Relaxed structures: MgRh2O4

One point defect at a time was put into MgRh2O4: Mg vacancy; Rh vacancy. The perfect cell has 28 atoms. Its lattice was held, and the atoms relaxed.

A neutral Mg vacancy in MgRh2O4 (Fd-3m), 28-atom cell, relaxed in PBE (VASP):
{"group": "P-4m2", "cell": {"a": 6.097, "c": 8.622}, "sites": [["Mg", "1c", 0.5, 0.5, 0.5], ["Mg", "2g", 0, 0.5, 0.7593], ["O", "4j", 0, 0.2278, 0.6199], ["O", "4j", 0, 0.2916, 0.1491], ["O", "4k", 0.2289, 0.5, 0.3701], ["O", "4k", 0.2685, 0.5, 0.89], ["Rh", "4j", 0, 0.25, 0.3769], ["Rh", "4k", 0.251, 0.5, 0.1284]]}

A neutral Rh vacancy in MgRh2O4 (Fd-3m), 28-atom cell, spin-polarized, relaxed in PBE (VASP):
{"group": "P2/m", "cell": {"a": 6.097, "b": 6.097, "c": 8.622, "beta": 90.0}, "sites": [["Mg", "2m", 0.2447, 0, 0.8772], ["Mg", "2n", 0.2577, 0.5, 0.6177], ["O", "2m", 0.0407, 0, 0.2357], ["O", "2m", 0.4823, 0, 0.2599], ["O", "2n", 0.0182, 0.5, 0.2417], ["O", "2n", 0.4759, 0.5, 0.2399], ["O", "4o", 0.2502, 0.2727, 0.0108], ["O", "4o", 0.2769, 0.238, 0.4798], ["Rh", "1b", 0, 0.5, 0], ["Rh", "1e", 0.5, 0.5, 0], ["Rh", "1g", 0.5, 0, 0.5], ["Rh", "4o", 0.2462, 0.2469, 0.2528]]}
